Relaxed structures: Nb8CN7

A uniaxial stress strained Nb8CN7 along [100]. Positive strain is tensile. Indices refer to the conventional cell of the ordered crystal (C2/m). On the hexagonal axes of the simpler crystal in which C and N aren't told apart, [100] is of the type <10-10>. The atoms and the rest of the lattice relaxed, so that the only stress is the imposed one.

Nb8CN7 (C2/m), relaxed in PBEsol (VASP):
{"group": "C2/m", "cell": {"a": 10.298, "b": 5.944, "c": 7.516, "beta": 133.24}, "sites": [["C", "2d", 0, 0.5, 0.5], ["N", "2c", 0, 0, 0.5], ["N", "4f", 0.25, 0.25, 0.5], ["N", "4g", 0, 0.2478, 0], ["N", "4i", 0.249, 0, 0.9994], ["Nb", "4i", 0.0417, 0.5, 0.2506], ["Nb", "4i", 0.0418, 0, 0.2499], ["Nb", "8j", 0.2074, 0.2506, 0.7484]]}

Nb8CN7 (C2/m), -1% uniaxial strain along [100], relaxed in r2SCAN (VASP):
{"group": "C2/m", "cell": {"a": 10.238, "b": 5.993, "c": 7.554, "beta": 132.65}, "sites": [["C", "2c", 0, 0, 0.5], ["N", "2d", 0, 0.5, 0.5], ["N", "4f", 0.25, 0.25, 0.5], ["N", "4g", 0, 0.2478, 0], ["N", "4i", 0.2496, 0, 0.0004], ["Nb", "4i", 0.2074, 0, 0.2495], ["Nb", "4i", 0.2086, 0.5, 0.2508], ["Nb", "8j", 0.0413, 0.249, 0.7479]]}

Nb8CN7 (C2/m), -1% uniaxial strain along [100], relaxed in PBEsol (VASP):
{"group": "C2/m", "cell": {"a": 10.195, "b": 5.964, "c": 7.489, "beta": 132.9}, "sites": [["C", "2c", 0, 0, 0.5], ["N", "2d", 0, 0.5, 0.5], ["N", "4f", 0.25, 0.25, 0.5], ["N", "4g", 0, 0.2478, 0], ["N", "4i", 0.2496, 0, 0.0005], ["Nb", "4i", 0.2076, 0, 0.2498], ["Nb", "4i", 0.2082, 0.5, 0.2505], ["Nb", "8j", 0.0415, 0.2494, 0.7484]]}

Nb8CN7 (C2/m), -0.5% uniaxial strain along [100], relaxed in r2SCAN (VASP):
{"group": "C2/m", "cell": {"a": 10.289, "b": 5.983, "c": 7.568, "beta": 132.82}, "sites": [["C", "2c", 0, 0, 0.5], ["N", "2d", 0, 0.5, 0.5], ["N", "4f", 0.25, 0.25, 0.5], ["N", "4g", 0, 0.2478, 0], ["N", "4i", 0.2496, 0, 0.0005], ["Nb", "4i", 0.2076, 0, 0.2495], ["Nb", "4i", 0.2089, 0.5, 0.2508], ["Nb", "8j", 0.0411, 0.2491, 0.748]]}

Nb8CN7 (C2/m), -0.5% uniaxial strain along [100], relaxed in PBEsol (VASP):
{"group": "C2/m", "cell": {"a": 10.246, "b": 5.953, "c": 7.502, "beta": 133.07}, "sites": [["C", "2d", 0, 0.5, 0.5], ["N", "2c", 0, 0, 0.5], ["N", "4f", 0.25, 0.25, 0.5], ["N", "4g", 0, 0.2478, 0], ["N", "4i", 0.2491, 0, 0.9995], ["Nb", "4i", 0.042, 0.5, 0.2506], ["Nb", "4i", 0.042, 0, 0.2499], ["Nb", "8j", 0.2071, 0.2506, 0.7484]]}

Nb8CN7 (C2/m), +0.5% uniaxial strain along [100], relaxed in r2SCAN (VASP):
{"group": "C2/m", "cell": {"a": 10.393, "b": 5.962, "c": 7.596, "beta": 133.16}, "sites": [["C", "2d", 0, 0.5, 0.5], ["N", "2c", 0, 0, 0.5], ["N", "4f", 0.25, 0.25, 0.5], ["N", "4g", 0, 0.2478, 0], ["N", "4i", 0.2489, 0, 0.9994], ["Nb", "4i", 0.0414, 0.5, 0.2509], ["Nb", "4i", 0.0416, 0, 0.2496], ["Nb", "8j", 0.2073, 0.2509, 0.748]]}

Nb8CN7 (C2/m), +0.5% uniaxial strain along [100], relaxed in PBEsol (VASP):
{"group": "C2/m", "cell": {"a": 10.349, "b": 5.934, "c": 7.53, "beta": 133.4}, "sites": [["C", "2d", 0, 0.5, 0.5], ["N", "2c", 0, 0, 0.5], ["N", "4f", 0.25, 0.25, 0.5], ["N", "4g", 0, 0.2478, 0], ["N", "4i", 0.2489, 0, 0.9993], ["Nb", "4i", 0.0415, 0.5, 0.2506], ["Nb", "4i", 0.0416, 0, 0.25], ["Nb", "8j", 0.2076, 0.2505, 0.7485]]}

Nb8CN7 (C2/m), +1% uniaxial strain along [100], relaxed in r2SCAN (VASP):
{"group": "C2/m", "cell": {"a": 10.444, "b": 5.953, "c": 7.61, "beta": 133.32}, "sites": [["C", "2d", 0, 0.5, 0.5], ["N", "2c", 0, 0, 0.5], ["N", "4f", 0.25, 0.25, 0.5], ["N", "4g", 0, 0.2478, 0], ["N", "4i", 0.2488, 0, 0.9993], ["Nb", "4i", 0.0412, 0.5, 0.2509], ["Nb", "4i", 0.0414, 0, 0.2497], ["Nb", "8j", 0.2075, 0.2509, 0.7481]]}

Nb8CN7 (C2/m), +1% uniaxial strain along [100], relaxed in PBEsol (VASP):
{"group": "C2/m", "cell": {"a": 10.401, "b": 5.924, "c": 7.545, "beta": 133.56}, "sites": [["C", "2d", 0, 0.5, 0.5], ["N", "2c", 0, 0, 0.5], ["N", "4f", 0.25, 0.25, 0.5], ["N", "4g", 0, 0.2478, 0], ["N", "4i", 0.2488, 0, 0.9993], ["Nb", "4i", 0.0412, 0.5, 0.2507], ["Nb", "4i", 0.0415, 0, 0.25], ["Nb", "8j", 0.2079, 0.2505, 0.7485]]}

Nb8CN7 (C2/m), +1% uniaxial strain along [100], other dimensions held, relaxed in r2SCAN (VASP):
{"group": "C2/m", "cell": {"a": 10.444, "b": 5.973, "c": 7.617, "beta": 133.28}, "sites": [["C", "2c", 0, 0, 0.5], ["N", "2d", 0, 0.5, 0.5], ["N", "4f", 0.25, 0.25, 0.5], ["N", "4g", 0, 0.2478, 0], ["N", "4i", 0.2495, 0, 0.0007], ["Nb", "4i", 0.2081, 0, 0.2496], ["Nb", "4i", 0.2096, 0.5, 0.2509], ["Nb", "8j", 0.0406, 0.2491, 0.748]]}

Nb8CN7 (C2/m), +1% uniaxial strain along [100], other dimensions held, relaxed in PBEsol (VASP):
{"group": "C2/m", "cell": {"a": 10.401, "b": 5.944, "c": 7.552, "beta": 133.52}, "sites": [["C", "2d", 0, 0.5, 0.5], ["N", "2c", 0, 0, 0.5], ["N", "4f", 0.25, 0.25, 0.5], ["N", "4g", 0, 0.2478, 0], ["N", "4i", 0.2488, 0, 0.9993], ["Nb", "4i", 0.0413, 0.5, 0.2507], ["Nb", "4i", 0.0416, 0, 0.25], ["Nb", "8j", 0.2077, 0.2505, 0.7485]]}
